Relaxed structures: Ti5Al2

Hydrostatic pressure was applied to Ti5Al2. The atoms and the lattice relaxed at each pressure.

Ti5Al2 (C2/m), relaxed in PBEsol (our DFT code):
{"group": "C2/m", "cell": {"a": 9.259, "b": 3.855, "c": 6.378, "beta": 96.72}, "sites": [["Al", "4i", 0.0718, 0.5, 0.7133], ["Ti", "2a", 0, 0, 0], ["Ti", "4i", 0.1446, 0, 0.4261], ["Ti", "4i", 0.2172, 0.5, 0.1418]]}

Ti5Al2 (C2/m), relaxed in SCAN+rVV10 (VASP):
{"group": "C2/m", "cell": {"a": 9.305, "b": 3.887, "c": 6.419, "beta": 96.57}, "sites": [["Al", "4i", 0.0725, 0.5, 0.714], ["Ti", "2a", 0, 0, 0], ["Ti", "4i", 0.144, 0, 0.4276], ["Ti", "4i", 0.2164, 0.5, 0.1421]]}

Ti5Al2 (C2/m), relaxed in HISS (our DFT code):
{"group": "C2/m", "cell": {"a": 9.484, "b": 3.794, "c": 6.431, "beta": 96.06}, "sites": [["Al", "4i", 0.0712, 0.5, 0.7137], ["Ti", "2a", 0, 0, 0], ["Ti", "4i", 0.1449, 0, 0.4262], ["Ti", "4i", 0.2223, 0.5, 0.1435]]}

Ti5Al2 (C2/m), relaxed in HSE06 (our DFT code):
{"group": "C2/m", "cell": {"a": 9.423, "b": 3.843, "c": 6.424, "beta": 96.2}, "sites": [["Al", "4i", 0.0715, 0.5, 0.7134], ["Ti", "2a", 0, 0, 0], ["Ti", "4i", 0.1449, 0, 0.4264], ["Ti", "4i", 0.2199, 0.5, 0.1429]]}

Ti5Al2 (C2/m), relaxed in LDA (SIESTA):
{"group": "C2/m", "cell": {"a": 9.172, "b": 3.819, "c": 6.311, "beta": 96.79}, "sites": [["Al", "4i", 0.0715, 0.5, 0.7126], ["Ti", "2a", 0, 0, 0], ["Ti", "4i", 0.1448, 0, 0.4256], ["Ti", "4i", 0.2169, 0.5, 0.1414]]}

Ti5Al2 (C2/m), at 3 GPa, relaxed in r2SCAN (our DFT code):
{"group": "C2/m", "cell": {"a": 9.292, "b": 3.845, "c": 6.381, "beta": 96.49}, "sites": [["Al", "4i", 0.0715, 0.5, 0.7125], ["Ti", "2a", 0, 0, 0], ["Ti", "4i", 0.1441, 0, 0.4261], ["Ti", "4i", 0.2182, 0.5, 0.1421]]}

Ti5Al2 (C2/m), at 3 GPa, relaxed in PBEsol (our DFT code):
{"group": "C2/m", "cell": {"a": 9.179, "b": 3.827, "c": 6.326, "beta": 96.76}, "sites": [["Al", "4i", 0.0716, 0.5, 0.7129], ["Ti", "2a", 0, 0, 0], ["Ti", "4i", 0.1444, 0, 0.426], ["Ti", "4i", 0.2169, 0.5, 0.1417]]}

Ti5Al2 (C2/m), at 3 GPa, relaxed in HISS (our DFT code):
{"group": "C2/m", "cell": {"a": 9.412, "b": 3.768, "c": 6.383, "beta": 96.01}, "sites": [["Al", "4i", 0.0711, 0.5, 0.7134], ["Ti", "2a", 0, 0, 0], ["Ti", "4i", 0.1446, 0, 0.4261], ["Ti", "4i", 0.222, 0.5, 0.1433]]}

Ti5Al2 (C2/m), at 3 GPa, relaxed in HSE06 (our DFT code):
{"group": "C2/m", "cell": {"a": 9.324, "b": 3.823, "c": 6.373, "beta": 96.28}, "sites": [["Al", "4i", 0.0716, 0.5, 0.713], ["Ti", "2a", 0, 0, 0], ["Ti", "4i", 0.1446, 0, 0.4264], ["Ti", "4i", 0.2193, 0.5, 0.1428]]}

Ti5Al2 (C2/m), at 3 GPa, relaxed in LDA (SIESTA):
{"group": "C2/m", "cell": {"a": 9.097, "b": 3.794, "c": 6.262, "beta": 96.84}, "sites": [["Al", "4i", 0.0714, 0.5, 0.7123], ["Ti", "2a", 0, 0, 0], ["Ti", "4i", 0.1447, 0, 0.4255], ["Ti", "4i", 0.2167, 0.5, 0.1412]]}

Ti5Al2 (C2/m), at 6 GPa, relaxed in r2SCAN (our DFT code):
{"group": "C2/m", "cell": {"a": 9.217, "b": 3.82, "c": 6.333, "beta": 96.51}, "sites": [["Al", "4i", 0.0715, 0.5, 0.7121], ["Ti", "2a", 0, 0, 0], ["Ti", "4i", 0.144, 0, 0.426], ["Ti", "4i", 0.218, 0.5, 0.1419]]}

Ti5Al2 (C2/m), at 6 GPa, relaxed in PBEsol (our DFT code):
{"group": "C2/m", "cell": {"a": 9.105, "b": 3.801, "c": 6.279, "beta": 96.8}, "sites": [["Al", "4i", 0.0716, 0.5, 0.7127], ["Ti", "2a", 0, 0, 0], ["Ti", "4i", 0.1443, 0, 0.4259], ["Ti", "4i", 0.2167, 0.5, 0.1416]]}

Ti5Al2 (C2/m), at 6 GPa, relaxed in HISS (our DFT code):
{"group": "C2/m", "cell": {"a": 9.345, "b": 3.744, "c": 6.335, "beta": 95.95}, "sites": [["Al", "4i", 0.071, 0.5, 0.713], ["Ti", "2a", 0, 0, 0], ["Ti", "4i", 0.1445, 0, 0.4261], ["Ti", "4i", 0.2217, 0.5, 0.1432]]}

Ti5Al2 (C2/m), at 6 GPa, relaxed in HSE06 (our DFT code):
{"group": "C2/m", "cell": {"a": 9.244, "b": 3.801, "c": 6.328, "beta": 96.31}, "sites": [["Al", "4i", 0.0716, 0.5, 0.7127], ["Ti", "2a", 0, 0, 0], ["Ti", "4i", 0.1444, 0, 0.4264], ["Ti", "4i", 0.219, 0.5, 0.1426]]}

Ti5Al2 (C2/m), at 6 GPa, relaxed in LDA (SIESTA):
{"group": "C2/m", "cell": {"a": 9.029, "b": 3.771, "c": 6.218, "beta": 96.89}, "sites": [["Al", "4i", 0.0713, 0.5, 0.712], ["Ti", "2a", 0, 0, 0], ["Ti", "4i", 0.1445, 0, 0.4254], ["Ti", "4i", 0.2165, 0.5, 0.1412]]}

Ti5Al2 (C2/m), at 12 GPa, relaxed in r2SCAN (our DFT code):
{"group": "C2/m", "cell": {"a": 9.083, "b": 3.775, "c": 6.246, "beta": 96.59}, "sites": [["Al", "4i", 0.0713, 0.5, 0.7117], ["Ti", "2a", 0, 0, 0], ["Ti", "4i", 0.1438, 0, 0.4258], ["Ti", "4i", 0.2176, 0.5, 0.1417]]}

Ti5Al2 (C2/m), at 12 GPa, relaxed in PBEsol (our DFT code):
{"group": "C2/m", "cell": {"a": 8.977, "b": 3.755, "c": 6.194, "beta": 96.86}, "sites": [["Al", "4i", 0.0715, 0.5, 0.7122], ["Ti", "2a", 0, 0, 0], ["Ti", "4i", 0.1441, 0, 0.4258], ["Ti", "4i", 0.2163, 0.5, 0.1413]]}

Ti5Al2 (C2/m), at 12 GPa, relaxed in SCAN+rVV10 (VASP):
{"group": "C2/m", "cell": {"a": 9.04, "b": 3.77, "c": 6.234, "beta": 96.74}, "sites": [["Al", "4i", 0.0713, 0.5, 0.7124], ["Ti", "2a", 0, 0, 0], ["Ti", "4i", 0.1438, 0, 0.4262], ["Ti", "4i", 0.2177, 0.5, 0.1424]]}

Ti5Al2 (C2/m), at 12 GPa, relaxed in HISS (our DFT code):
{"group": "C2/m", "cell": {"a": 9.206, "b": 3.71, "c": 6.253, "beta": 95.95}, "sites": [["Al", "4i", 0.071, 0.5, 0.7122], ["Ti", "2a", 0, 0, 0], ["Ti", "4i", 0.1441, 0, 0.426], ["Ti", "4i", 0.221, 0.5, 0.1429]]}

Ti5Al2 (C2/m), at 12 GPa, relaxed in HSE06 (our DFT code):
{"group": "C2/m", "cell": {"a": 9.107, "b": 3.761, "c": 6.246, "beta": 96.37}, "sites": [["Al", "4i", 0.0716, 0.5, 0.7122], ["Ti", "2a", 0, 0, 0], ["Ti", "4i", 0.1441, 0, 0.4263], ["Ti", "4i", 0.2186, 0.5, 0.1425]]}

Ti5Al2 (C2/m), at 12 GPa, relaxed in LDA (SIESTA):
{"group": "C2/m", "cell": {"a": 8.904, "b": 3.729, "c": 6.139, "beta": 96.99}, "sites": [["Al", "4i", 0.0713, 0.5, 0.7116], ["Ti", "2a", 0, 0, 0], ["Ti", "4i", 0.1442, 0, 0.4253], ["Ti", "4i", 0.2162, 0.5, 0.141]]}
